Relaxed structures from a DFT study of H on O's site in Dy2O3 (Ia-3)

They can include metastable forms and reference structures, such as a clean host or a free molecule. Learned potentials proposed many of the starting structures, and made any amorphous part.

A periodic cell (Dy64HO95, atomic moments summing to 0.6 μB), relaxed in r2SCAN:
160
Lattice="-10.5989 -10.5989 0 -10.5989 0 -10.5989 0 -10.5989 -10.5989" pbc="T T T"
O -12.094 -11.967 -20.149
O -14.853 -14.404 -19.829
O -17.255 -16.944 -19.705
Dy -12.921 -10.601 -18.559
Dy -13.581 -15.899 -18.55
Dy -15.893 -13.247 -18.21
Dy -10.59 -7.955 -18.2
O -17.252 -14.849 -17.396
O -14.527 -11.641 -17.389
O -16.932 -19.681 -17.258
O -14.828 -17.391 -17.275
O -11.66 -12.12 -17.275
O -9.224 -9.554 -17.304
O -19.667 -17.285 -16.999
O -14.379 -14.516 -16.962
O -12.09 -9.256 -16.939
Dy -10.637 -10.694 -15.962
Dy -13.237 -18.207 -15.894
Dy -15.861 -15.88 -15.897
Dy -10.594 -15.895 -15.89
Dy -18.542 -13.592 -15.893
Dy -13.268 -12.918 -15.887
Dy -15.903 -10.604 -15.891
Dy -7.926 -8.22 -15.878
Dy -10.531 -5.369 -15.836
O -17.278 -17.273 -14.914
O -14.404 -19.83 -14.848
O -12.093 -14.525 -14.845
O -9.097 -11.943 -14.848
O -14.406 -9.237 -14.85
O -11.628 -17.393 -14.521
O -16.938 -14.415 -14.527
O -14.859 -12.104 -14.521
H -9.65 -9.231 -14.503
O -11.69 -6.836 -14.514
O -14.494 -16.946 -14.394
O -19.811 -14.818 -14.386
O -9.221 -14.838 -14.393
O -11.971 -11.657 -14.408
O -6.718 -9.547 -14.407
Dy -15.884 -18.546 -13.596
Dy -10.598 -13.251 -13.577
Dy -18.233 -15.97 -13.294
Dy -12.896 -15.899 -13.239
Dy -13.581 -10.597 -13.241
Dy -8.246 -10.645 -13.209
Dy -2.985 -10.603 -13.246
Dy -12.907 -5.301 -13.249
Dy -10.591 -18.548 -12.901
Dy -15.912 -13.264 -12.901
Dy -5.284 -13.26 -12.903
Dy -10.551 -7.853 -12.896
O -11.967 -20.153 -12.09
O -9.221 -16.941 -12.092
O -14.522 -14.856 -12.09
O -6.664 -11.653 -12.091
O -17.268 -11.646 -12.085
O -11.953 -9.55 -12.105
O -11.635 -14.398 -11.962
O -20.15 -12.094 -11.955
O -9.534 -12.104 -11.961
O -14.844 -9.105 -11.968
O -4.248 -9.108 -11.967
O -6.338 -6.81 -11.976
O -9.217 -6.284 -11.983
O -11.646 -3.802 -11.957
O -9.089 -9.214 -11.705
O -12.089 -17.272 -11.636
O -17.407 -14.539 -11.644
O -6.786 -14.528 -11.639
O -14.399 -11.973 -11.639
O -3.802 -11.971 -11.639
O -12.063 -6.669 -11.643
Dy -7.941 -18.208 -10.595
Dy -15.905 -15.895 -10.605
Dy -10.593 -15.903 -10.59
Dy -13.246 -13.59 -10.591
Dy -18.539 -12.913 -10.594
Dy -7.943 -12.92 -10.578
Dy -21.192 -10.596 -10.594
Dy -15.891 -10.601 -10.591
Dy -10.598 -10.592 -10.61
Dy -5.29 -10.595 -10.591
Dy -13.227 -8.298 -10.608
Dy -2.646 -8.288 -10.597
Dy -7.945 -7.598 -10.591
Dy -15.888 -5.307 -10.598
Dy -10.598 -5.286 -10.564
Dy -13.246 -2.988 -10.594
O -9.098 -14.528 -9.55
O -12.081 -11.97 -9.555
O -6.796 -9.231 -9.554
O -14.383 -6.673 -9.563
O -17.389 -9.226 -9.54
O -3.8 -6.673 -9.549
O -9.1 -3.915 -9.526
O -9.55 -17.404 -9.232
O -14.85 -14.405 -9.22
O -16.944 -12.088 -9.212
O -6.337 -12.094 -9.226
O -11.626 -9.105 -9.226
O -1.047 -9.104 -9.219
O -9.548 -6.795 -9.196
O -11.964 -14.856 -9.095
O -9.221 -11.645 -9.1
O -14.511 -9.553 -9.103
O -3.929 -9.554 -9.1
O -6.671 -6.343 -9.099
O -11.974 -4.234 -9.083
O -9.226 -1.025 -9.08
Dy -10.591 -13.258 -8.275
Dy -15.882 -7.947 -8.287
Dy -5.3 -7.944 -8.288
Dy -10.591 -2.652 -8.293
Dy -8.274 -15.895 -7.952
Dy -18.202 -10.586 -7.928
Dy -12.896 -10.602 -7.946
Dy -7.605 -10.599 -7.943
Dy -8.285 -5.298 -7.935
Dy -2.976 -5.307 -7.938
Dy -10.591 -7.95 -7.595
Dy -5.292 -2.65 -7.602
O -14.519 -11.645 -6.787
O -9.22 -9.554 -6.787
O -1.354 -6.371 -6.78
O -11.96 -6.339 -6.789
O -6.67 -4.248 -6.784
O -9.542 -14.425 -6.658
O -11.637 -12.098 -6.665
O -6.34 -9.101 -6.668
O -4.254 -6.797 -6.671
O -9.551 -3.789 -6.658
O -6.794 -11.971 -6.346
O -12.091 -9.23 -6.339
O -9.096 -6.666 -6.328
O -3.797 -3.933 -6.339
O -6.792 -1.366 -6.337
Dy -13.233 -12.921 -5.293
Dy -15.897 -10.595 -5.301
Dy -10.593 -10.601 -5.29
Dy -7.946 -8.293 -5.29
Dy -2.655 -7.624 -5.297
Dy -5.295 -5.303 -5.295
Dy -7.938 -2.988 -5.292
O -9.095 -11.964 -4.249
O -6.794 -6.672 -4.249
O -1.476 -3.95 -4.245
O -9.551 -9.103 -3.919
O -6.339 -3.802 -3.921
O -4.251 -1.498 -3.924
O -11.967 -11.649 -3.799
O -6.671 -9.556 -3.796
O -3.932 -6.347 -3.801
Dy -10.592 -13.252 -2.981
Dy -5.297 -7.953 -2.988
Dy -8.288 -10.602 -2.641
Dy -7.602 -5.3 -2.645
O -3.92 -4.257 -1.497
O -6.339 -6.798 -1.371
O -9.098 -9.226 -1.038

A periodic cell (Dy64HO95, charge -1), relaxed in r2SCAN:
160
Lattice="-10.5989 -10.5989 0 -10.5989 0 -10.5989 0 -10.5989 -10.5989" pbc="T T T"
O -12.089 -11.971 -20.162
O -14.86 -14.399 -19.824
O -17.272 -16.937 -19.707
Dy -12.924 -10.602 -18.569
Dy -13.594 -15.896 -18.547
Dy -15.905 -13.246 -18.209
Dy -10.596 -7.952 -18.21
O -17.268 -14.852 -17.394
O -14.541 -11.646 -17.403
O -16.916 -19.73 -17.287
O -14.856 -17.396 -17.268
O -11.662 -12.075 -17.258
O -9.236 -9.536 -17.343
O -12.128 -9.217 -17.056
O -19.678 -17.255 -16.971
O -14.407 -14.529 -16.951
Dy -13.253 -18.203 -15.894
Dy -15.895 -15.889 -15.893
Dy -10.601 -15.896 -15.896
Dy -18.546 -13.587 -15.895
Dy -13.257 -12.92 -15.899
Dy -7.91 -8.23 -15.939
Dy -10.579 -5.304 -15.882
Dy -10.731 -10.519 -15.827
O -14.404 -19.824 -14.854
O -17.369 -17.257 -14.857
O -12.102 -14.553 -14.86
O -14.511 -9.21 -14.886
O -9.128 -11.922 -14.843
O -11.643 -17.398 -14.525
O -16.936 -14.395 -14.524
O -14.854 -12.077 -14.537
H -11.912 -9.17 -14.474
O -11.641 -6.656 -14.483
O -14.524 -16.944 -14.397
O -19.815 -14.83 -14.396
O -9.225 -14.847 -14.406
O -11.995 -11.751 -14.388
O -6.667 -9.56 -14.413
Dy -15.907 -18.547 -13.592
Dy -10.597 -13.253 -13.582
Dy -13.519 -10.513 -13.319
Dy -18.225 -15.913 -13.247
Dy -12.91 -15.897 -13.246
Dy -8.262 -10.61 -13.246
Dy -2.996 -10.595 -13.248
Dy -12.909 -5.269 -13.246
Dy -10.685 -7.987 -12.958
Dy -10.602 -18.544 -12.905
Dy -15.882 -13.227 -12.912
Dy -5.298 -13.247 -12.906
O -11.974 -20.15 -12.101
O -9.232 -16.935 -12.1
O -14.528 -14.848 -12.094
O -17.269 -11.637 -12.095
O -6.664 -11.642 -12.092
O -9.248 -6.332 -12.081
O -11.648 -14.405 -11.965
O -20.149 -12.092 -11.968
O -9.544 -12.101 -11.96
O -11.988 -9.573 -11.975
O -14.848 -9.08 -11.978
O -4.258 -9.098 -11.974
O -6.348 -6.797 -11.969
O -11.646 -3.788 -11.962
O -14.382 -11.95 -11.659
O -9.128 -9.229 -11.688
O -12.099 -17.269 -11.644
O -17.396 -14.524 -11.644
O -6.799 -14.521 -11.642
O -3.802 -11.962 -11.637
O -12.117 -6.667 -11.64
Dy -10.599 -21.194 -10.601
Dy -7.952 -18.203 -10.599
Dy -10.606 -15.896 -10.595
Dy -13.253 -13.578 -10.6
Dy -18.545 -12.905 -10.596
Dy -7.95 -12.907 -10.593
Dy -15.88 -10.597 -10.615
Dy -10.595 -10.598 -10.584
Dy -5.303 -10.587 -10.597
Dy -13.248 -8.294 -10.58
Dy -2.653 -8.285 -10.601
Dy -7.976 -7.608 -10.623
Dy -10.604 -5.306 -10.605
Dy -5.304 -5.295 -10.597
Dy -13.251 -2.987 -10.591
O -9.107 -14.523 -9.561
O -17.4 -9.225 -9.555
O -6.809 -9.224 -9.565
O -12.094 -11.975 -9.537
O -14.412 -6.664 -9.544
O -3.803 -6.669 -9.547
O -9.108 -3.921 -9.547
O -1.041 -9.096 -9.256
O -9.554 -17.39 -9.236
O -14.851 -14.405 -9.221
O -16.942 -12.09 -9.225
O -6.342 -12.089 -9.229
O -11.64 -9.105 -9.192
O -9.561 -6.796 -9.222
O -11.972 -14.86 -9.095
O -9.222 -11.655 -9.089
O -14.528 -9.553 -9.098
O -3.939 -9.547 -9.112
O -6.678 -6.344 -9.104
O -11.976 -4.244 -9.091
O -9.23 -1.037 -9.099
Dy -10.601 -13.253 -8.284
Dy -15.904 -7.948 -8.293
Dy -5.298 -7.94 -8.279
Dy -10.603 -2.636 -8.278
Dy -8.286 -15.889 -7.955
Dy -7.613 -10.593 -7.952
Dy -18.218 -10.592 -7.934
Dy -12.906 -10.599 -7.943
Dy -8.293 -5.296 -7.95
Dy -2.981 -5.321 -7.921
Dy -10.601 -7.945 -7.598
Dy -5.301 -2.654 -7.606
O -14.525 -11.651 -6.797
O -9.233 -9.552 -6.794
O -1.354 -6.351 -6.768
O -11.975 -6.342 -6.792
O -6.676 -4.255 -6.787
O -9.541 -14.389 -6.673
O -11.642 -12.091 -6.666
O -6.364 -9.099 -6.679
O -4.237 -6.815 -6.651
O -9.557 -3.796 -6.666
O -6.814 -11.973 -6.359
O -12.1 -9.225 -6.331
O -9.104 -6.666 -6.343
O -3.802 -3.931 -6.338
O -6.798 -1.375 -6.344
Dy -13.246 -12.903 -5.298
Dy -10.601 -10.595 -5.296
Dy -5.32 -10.601 -5.3
Dy -7.956 -8.289 -5.299
Dy -5.283 -5.317 -5.298
Dy -7.961 -2.971 -5.295
Dy -5.301 -0.003 -5.303
Dy -2.567 -7.672 -5.207
O -9.103 -11.962 -4.254
O -6.804 -6.666 -4.256
O -1.487 -3.891 -4.254
O -9.565 -9.097 -3.926
O -6.347 -3.796 -3.927
O -4.251 -1.498 -3.923
O -11.971 -11.629 -3.799
O -6.704 -9.553 -3.807
O -3.927 -6.346 -3.779
Dy -10.597 -13.241 -2.991
Dy -5.315 -7.949 -2.997
Dy -7.608 -5.291 -2.652
Dy -8.297 -10.596 -2.647
O -3.938 -4.234 -1.484
O -6.357 -6.785 -1.371
O -9.105 -9.22 -1.047
Dy -5.3 -5.299 -0.003

A periodic cell (Dy32HO47, charge +1), relaxed in HSE06:
80
Lattice="0 0 -10.5989 0 10.5989 0 10.5989 0 0" pbc="T T T"
Dy 7.942 2.301 -10.597
Dy 0.006 5.307 -10.589
Dy 2.657 8.276 -10.585
Dy 5.308 10.595 -10.593
O 3.789 1.366 -9.566
O 6.803 3.927 -9.565
O 1.5 6.669 -9.551
O 9.105 9.231 -9.565
O 9.562 1.494 -9.233
O 1.047 3.79 -9.232
O 6.343 6.796 -9.233
O 4.251 9.105 -9.224
O 6.671 1.045 -9.107
O 3.924 4.253 -9.114
O 9.23 6.343 -9.103
O 1.366 9.568 -9.097
Dy 5.303 2.661 -8.311
Dy 0.003 7.94 -8.305
Dy 2.314 5.297 -7.95
Dy 7.61 5.296 -7.954
Dy 2.986 10.596 -7.954
Dy 8.28 10.597 -7.967
Dy 0 2.648 -7.605
Dy 5.297 7.945 -7.613
O 9.23 4.246 -6.798
O 3.925 6.347 -6.795
O 6.668 9.555 -6.797
O 1.377 1.049 -6.726
O 4.264 1.513 -6.683
O 6.341 3.797 -6.678
O 1.043 6.805 -6.672
O 9.552 9.086 -6.678
O 9.105 1.352 -6.342
O 1.503 3.925 -6.342
O 6.799 6.669 -6.349
O 3.797 9.235 -6.349
Dy 2.725 2.335 -5.364
Dy 10.556 10.515 -5.372
Dy 7.942 2.982 -5.308
Dy 0.002 5.308 -5.307
Dy 5.307 5.305 -5.303
Dy 2.652 7.616 -5.303
Dy 7.929 8.278 -5.297
Dy 5.3 10.589 -5.304
O 6.778 1.368 -4.258
O 3.803 3.936 -4.264
O 9.097 6.664 -4.255
O 1.497 9.281 -4.252
H 1.043 1.511 -3.947
O 9.592 3.759 -3.94
O 4.256 6.803 -3.933
O 6.338 9.1 -3.932
O 3.866 1.067 -3.823
O 6.681 4.247 -3.805
O 1.369 6.364 -3.805
O 9.231 9.562 -3.812
Dy 5.295 2.655 -2.993
Dy 10.595 7.949 -2.984
Dy 7.601 0.001 -2.654
Dy 2.991 5.312 -2.654
Dy 8.291 5.3 -2.656
Dy 2.364 10.537 -2.611
Dy 10.554 2.699 -2.258
Dy 5.313 7.934 -2.31
O 9.23 1.05 -1.51
O 1.364 4.262 -1.504
O 6.68 6.334 -1.507
O 3.938 9.545 -1.499
O 6.337 1.496 -1.375
O 4.249 3.805 -1.381
O 9.556 6.794 -1.374
O 1.058 9.088 -1.364
O 1.495 1.377 -1.142
O 9.114 3.919 -1.049
O 3.805 6.673 -1.046
O 6.799 9.226 -1.049
Dy 2.652 2.988 -0.014
Dy 5.301 5.299 -0.005
Dy 7.949 7.606 -0.003
Dy 0 10.597 -0.009

A periodic cell (Dy32HO47, charge -1), relaxed in HSE06:
80
Lattice="0 0 -10.5989 0 10.5989 0 10.5989 0 0" pbc="T T T"
Dy 2.642 2.974 -10.586
Dy 10.586 5.277 -10.577
Dy 7.942 7.589 -10.59
Dy 2.651 8.251 -10.593
O 6.805 3.907 -9.555
O 9.113 9.207 -9.566
O 3.798 1.344 -9.546
O 1.487 6.659 -9.539
O 9.559 1.475 -9.231
O 1.032 3.777 -9.218
O 6.336 6.766 -9.227
O 4.254 9.08 -9.222
O 6.669 1.022 -9.105
O 3.933 4.231 -9.103
O 9.221 6.338 -9.078
O 1.371 9.54 -9.086
Dy 5.3 2.627 -8.28
Dy 0.005 7.92 -8.267
Dy 2.314 5.287 -7.953
Dy 8.281 10.566 -7.961
Dy 7.63 5.265 -7.937
Dy 2.986 10.593 -7.925
Dy 0.001 2.623 -7.599
Dy 5.303 7.928 -7.609
O 9.256 4.222 -6.762
O 3.936 6.333 -6.8
O 6.663 9.534 -6.792
O 1.362 1.02 -6.749
O 4.258 1.482 -6.66
O 6.363 3.776 -6.675
O 9.531 9.064 -6.675
O 1.051 6.753 -6.642
O 9.074 1.326 -6.376
O 1.534 3.89 -6.436
O 6.814 6.649 -6.362
O 3.8 9.21 -6.343
Dy 7.962 2.954 -5.293
Dy 5.326 5.283 -5.302
Dy 2.646 7.597 -5.297
Dy 7.955 8.242 -5.293
Dy 5.285 10.584 -5.294
Dy 10.57 10.562 -5.308
Dy 2.612 2.359 -5.245
Dy 0.12 5.153 -5.175
O 6.79 1.337 -4.252
O 3.925 3.892 -4.298
O 1.491 9.245 -4.263
O 9.13 6.626 -4.247
H 1.439 3.751 -3.857
O 9.456 3.782 -3.891
O 4.249 6.759 -3.936
O 6.335 9.064 -3.928
O 3.903 1.029 -3.784
O 6.677 4.241 -3.795
O 1.391 6.421 -3.77
O 9.207 9.503 -3.811
Dy 5.316 2.626 -2.995
Dy 10.588 7.937 -2.981
Dy 2.93 5.18 -2.722
Dy 7.627 10.581 -2.65
Dy 8.284 5.286 -2.645
Dy 2.323 10.546 -2.636
Dy 0.066 2.693 -2.372
Dy 5.282 7.901 -2.312
O 9.236 1.03 -1.495
O 6.659 6.325 -1.491
O 3.934 9.517 -1.489
O 6.353 1.471 -1.366
O 4.247 3.755 -1.379
O 1.379 4.276 -1.385
O 9.544 6.79 -1.355
O 1.052 9.076 -1.356
O 1.516 1.363 -1.09
O 3.778 6.625 -1.053
O 9.111 3.913 -1.045
O 6.797 9.204 -1.044
Dy 7.97 2.29 -0.015
Dy 5.284 5.272 -0.014
Dy 0.006 10.595 -0.013
Dy 5.301 10.579 0

A periodic cell (Dy32HO47, net moment 1 μB), relaxed in HSE06:
80
Lattice="0 0 -10.5989 0 10.5989 0 10.5989 0 0" pbc="T T T"
Dy 10.591 5.309 -10.57
Dy 2.654 8.271 -10.591
O 3.794 1.371 -9.555
O 6.81 3.929 -9.576
O 9.104 9.237 -9.569
O 1.494 6.681 -9.538
O 9.559 1.499 -9.236
O 1.043 3.794 -9.219
O 6.336 6.795 -9.241
O 4.249 9.112 -9.228
O 6.672 1.049 -9.115
O 3.933 4.258 -9.116
O 9.22 6.366 -9.089
O 1.365 9.576 -9.09
Dy 5.302 2.66 -8.299
Dy 0.005 7.942 -8.291
Dy 8.275 -0.001 -7.972
Dy 2.32 5.306 -7.953
Dy 7.622 5.294 -7.958
Dy 2.982 0.018 -7.937
Dy 0.005 2.644 -7.606
Dy 5.3 7.953 -7.623
O 9.245 4.239 -6.791
O 3.937 6.357 -6.804
O 6.665 9.56 -6.8
O 1.368 1.048 -6.709
O 4.255 1.525 -6.665
O 6.358 3.806 -6.69
O 1.048 6.792 -6.658
O 9.532 9.076 -6.684
O 1.524 3.92 -6.394
O 6.817 6.679 -6.374
O 3.796 9.236 -6.354
O 9.099 1.344 -6.349
Dy 10.554 10.506 -5.367
Dy 5.286 0.002 -5.308
Dy 2.655 2.374 -5.273
Dy 7.941 2.977 -5.312
Dy 5.333 5.319 -5.311
Dy 2.655 7.616 -5.302
Dy 7.934 8.267 -5.295
Dy 0.059 5.237 -5.245
O 6.782 1.36 -4.263
O 3.908 3.929 -4.329
O 9.111 6.652 -4.252
O 1.5 9.271 -4.258
H 0.944 1.367 -3.912
O 9.515 3.76 -3.931
O 4.253 6.788 -3.94
O 6.332 9.092 -3.935
O 3.874 1.05 -3.81
O 6.687 4.253 -3.805
O 1.379 6.399 -3.794
O 9.221 9.54 -3.815
Dy 5.305 2.65 -3.007
Dy 10.595 7.946 -2.981
Dy 7.613 0.002 -2.656
Dy 2.955 5.222 -2.712
Dy 8.29 5.297 -2.653
Dy 2.347 10.553 -2.615
Dy 0.056 2.742 -2.318
Dy 5.288 7.924 -2.317
O 9.246 1.053 -1.526
O 6.673 6.342 -1.51
O 3.928 9.544 -1.499
O 6.348 1.495 -1.38
O 4.254 3.789 -1.392
O 1.374 4.322 -1.402
O 9.549 6.805 -1.364
O 1.055 9.094 -1.36
O 1.508 1.385 -1.112
O 9.131 3.928 -1.057
O 3.784 6.655 -1.06
O 6.79 9.229 -1.052
Dy 5.302 0.005 -0.001
Dy 10.596 0.012 -0.022
Dy 7.964 2.31 -0.024
Dy 2.652 3.001 -0.004
Dy 5.291 5.298 -0.023
Dy 7.942 7.614 -0.004

A periodic cell (Dy32HO47, charge -1, net moment 2 μB), relaxed in HSE06:
80
Lattice="0 0 -10.5989 0 10.5989 0 10.5989 0 0" pbc="T T T"
Dy 10.589 5.295 -10.591
Dy 2.655 8.269 -10.588
O 3.781 1.368 -9.561
O 6.804 3.932 -9.564
O 9.116 9.223 -9.568
O 1.483 6.682 -9.548
O 9.569 1.496 -9.245
O 1.042 3.794 -9.238
O 6.335 6.792 -9.236
O 4.251 9.114 -9.226
O 6.661 1.049 -9.118
O 3.93 4.252 -9.123
O 9.222 6.358 -9.082
O 1.369 9.565 -9.082
Dy 5.299 2.657 -8.29
Dy -0.001 7.952 -8.266
Dy 2.322 5.309 -7.966
Dy 8.271 10.587 -7.978
Dy 2.966 0.022 -7.928
Dy 7.628 5.279 -7.94
Dy 0.003 2.645 -7.616
Dy 5.298 7.95 -7.621
O 9.259 4.24 -6.779
O 3.937 6.353 -6.806
O 6.653 9.554 -6.809
O 1.346 1.062 -6.702
O 4.24 1.52 -6.672
O 6.369 3.786 -6.675
O 1.061 6.798 -6.664
O 9.523 9.108 -6.664
O 9.056 1.364 -6.45
O 1.542 3.928 -6.426
O 6.813 6.671 -6.373
O 3.788 9.236 -6.359
Dy 5.28 0.004 -5.312
Dy 10.491 0.026 -5.263
Dy 2.635 2.365 -5.263
Dy 8.006 2.943 -5.257
Dy 5.336 5.301 -5.312
Dy 2.645 7.631 -5.301
Dy 7.945 8.266 -5.299
Dy 0.081 5.237 -5.246
O 6.73 1.371 -4.286
O 3.899 3.929 -4.32
O 9.119 6.658 -4.264
O 1.478 9.27 -4.245
H 1.149 1.348 -3.912
O 9.513 3.878 -3.903
O 4.258 6.794 -3.944
O 6.33 9.104 -3.943
O 3.892 1.046 -3.801
O 6.683 4.258 -3.794
O 1.393 6.407 -3.798
O 9.2 9.465 -3.79
Dy 5.302 2.651 -3.011
Dy -0.001 7.941 -2.983
Dy 7.652 0.048 -2.699
Dy 2.949 5.224 -2.713
Dy 8.288 5.317 -2.657
Dy 2.348 10.545 -2.626
Dy 10.583 2.675 -2.382
Dy 5.3 7.938 -2.322
O 6.662 6.355 -1.5
O 3.938 9.537 -1.496
O 9.228 1.025 -1.448
O 6.348 1.507 -1.384
O 4.246 3.791 -1.391
O 1.359 4.303 -1.435
O 9.545 6.803 -1.359
O 1.061 9.084 -1.354
O 1.496 1.375 -1.128
O 9.114 3.915 -1.067
O 3.785 6.656 -1.057
O 6.806 9.24 -1.056
Dy 0.005 0.005 -0.012
Dy 5.308 0.006 -0.013
Dy 7.963 2.305 -0.014
Dy 2.633 2.994 -0.027
Dy 5.29 5.296 -0.022
Dy 7.942 7.617 -0.001

A periodic cell (Dy32HO47, charge +1), relaxed in DD-RSH-CAM:
80
Lattice="0 0 -10.5989 0 10.5989 0 10.5989 0 0" pbc="T T T"
Dy 7.942 2.301 -10.596
Dy 0.005 5.307 -10.587
Dy 2.656 8.275 -10.585
Dy 5.306 10.595 -10.596
O 3.791 1.367 -9.563
O 6.8 3.924 -9.563
O 9.106 9.23 -9.56
O 1.496 6.671 -9.549
O 9.56 1.49 -9.232
O 1.05 3.792 -9.23
O 6.347 6.794 -9.232
O 4.25 9.106 -9.225
O 6.672 1.046 -9.111
O 3.923 4.25 -9.115
O 9.227 6.346 -9.105
O 1.367 9.565 -9.099
Dy 5.304 2.659 -8.309
Dy 0.002 7.94 -8.302
Dy 8.277 0 -7.966
Dy 2.314 5.299 -7.951
Dy 7.61 5.295 -7.953
Dy 2.987 10.593 -7.955
Dy 10.596 2.65 -7.606
Dy 5.296 7.943 -7.616
O 9.23 4.244 -6.794
O 3.925 6.347 -6.791
O 6.669 9.55 -6.796
O 1.379 1.052 -6.732
O 4.258 1.512 -6.683
O 6.341 3.799 -6.678
O 1.045 6.802 -6.672
O 9.553 9.093 -6.676
O 6.797 6.671 -6.352
O 3.801 9.233 -6.351
O 9.111 1.352 -6.343
O 1.503 3.922 -6.346
Dy 2.72 2.332 -5.358
Dy 10.563 10.52 -5.369
Dy 7.941 2.98 -5.309
Dy 0.004 5.306 -5.305
Dy 5.309 5.306 -5.302
Dy 2.653 7.615 -5.304
Dy 7.931 8.278 -5.297
Dy 5.302 10.589 -5.305
O 6.778 1.368 -4.254
O 3.807 3.933 -4.264
O 9.1 6.665 -4.253
O 1.497 9.277 -4.248
H 1.031 1.519 -3.952
O 9.586 3.763 -3.937
O 4.253 6.8 -3.931
O 6.34 9.102 -3.932
O 3.869 1.067 -3.826
O 6.682 4.244 -3.807
O 1.371 6.366 -3.805
O 9.233 9.562 -3.818
Dy 5.295 2.654 -2.992
Dy 10.593 7.949 -2.983
Dy 2.99 5.309 -2.655
Dy 8.289 5.302 -2.657
Dy 7.605 10.597 -2.654
Dy 2.361 10.546 -2.613
Dy 10.559 2.698 -2.265
Dy 5.313 7.934 -2.311
O 9.229 1.055 -1.507
O 1.364 4.259 -1.499
O 6.68 6.336 -1.504
O 3.933 9.544 -1.5
O 6.341 1.493 -1.377
O 4.247 3.807 -1.382
O 9.555 6.79 -1.374
O 1.063 9.091 -1.367
O 1.491 1.378 -1.138
O 9.119 3.915 -1.054
O 6.795 9.226 -1.051
O 3.807 6.673 -1.05
Dy 2.654 2.988 -0.014
Dy 5.3 5.299 -0.004
Dy 7.949 7.608 -0.005
Dy 10.597 10.593 -0.011

A periodic cell (Dy32HO47, charge -1), relaxed in DD-RSH-CAM:
80
Lattice="0 0 -10.5989 0 10.5989 0 10.5989 0 0" pbc="T T T"
Dy 2.643 2.974 -10.586
Dy 10.587 5.279 -10.576
Dy 7.942 7.59 -10.59
Dy 2.651 8.249 -10.593
O 6.802 3.906 -9.552
O 9.114 9.206 -9.564
O 3.802 1.345 -9.544
O 1.486 6.66 -9.536
O 9.557 1.472 -9.23
O 1.034 3.779 -9.217
O 6.339 6.764 -9.226
O 4.253 9.081 -9.222
O 6.669 1.024 -9.107
O 3.932 4.228 -9.104
O 9.22 6.34 -9.081
O 1.372 9.537 -9.089
Dy 5.301 2.628 -8.279
Dy 0.004 7.92 -8.267
Dy 2.315 5.287 -7.953
Dy 8.278 10.566 -7.963
Dy 7.631 5.265 -7.936
Dy 2.986 10.591 -7.927
Dy 0.001 2.622 -7.601
Dy 5.302 7.927 -7.61
O 1.365 1.021 -6.751
O 9.255 4.219 -6.761
O 3.935 6.334 -6.798
O 6.664 9.531 -6.791
O 4.257 1.479 -6.663
O 6.366 3.777 -6.675
O 9.525 9.063 -6.679
O 1.054 6.753 -6.644
O 9.076 1.326 -6.381
O 1.532 3.891 -6.439
O 6.81 6.65 -6.364
O 3.803 9.208 -6.345
Dy 2.617 2.362 -5.251
Dy 7.964 2.952 -5.291
Dy 5.326 5.282 -5.301
Dy 2.647 7.597 -5.296
Dy 7.953 8.241 -5.294
Dy 5.286 10.583 -5.294
Dy 10.57 10.556 -5.315
Dy 0.117 5.157 -5.178
O 3.928 3.892 -4.296
O 1.491 9.242 -4.26
O 6.787 1.338 -4.25
O 9.13 6.629 -4.244
H 1.438 3.756 -3.857
O 9.453 3.789 -3.889
O 4.248 6.757 -3.935
O 6.337 9.067 -3.926
O 3.902 1.03 -3.787
O 6.678 4.238 -3.796
O 1.391 6.423 -3.773
O 9.206 9.498 -3.815
Dy 5.315 2.626 -2.994
Dy 10.588 7.936 -2.98
Dy 2.93 5.182 -2.721
Dy 7.631 10.581 -2.652
Dy 8.282 5.287 -2.645
Dy 2.326 10.545 -2.634
Dy 0.059 2.697 -2.366
Dy 5.283 7.902 -2.313
O 9.233 1.033 -1.488
O 6.66 6.328 -1.488
O 3.934 9.514 -1.486
O 6.355 1.469 -1.367
O 4.245 3.758 -1.38
O 1.38 4.275 -1.381
O 9.542 6.788 -1.356
O 1.056 9.077 -1.357
O 1.514 1.363 -1.089
O 3.782 6.627 -1.054
O 9.11 3.915 -1.044
O 6.796 9.204 -1.047
Dy 7.968 2.291 -0.013
Dy 5.285 5.271 -0.013
Dy 0.005 10.594 -0.013
Dy 5.301 10.578 0
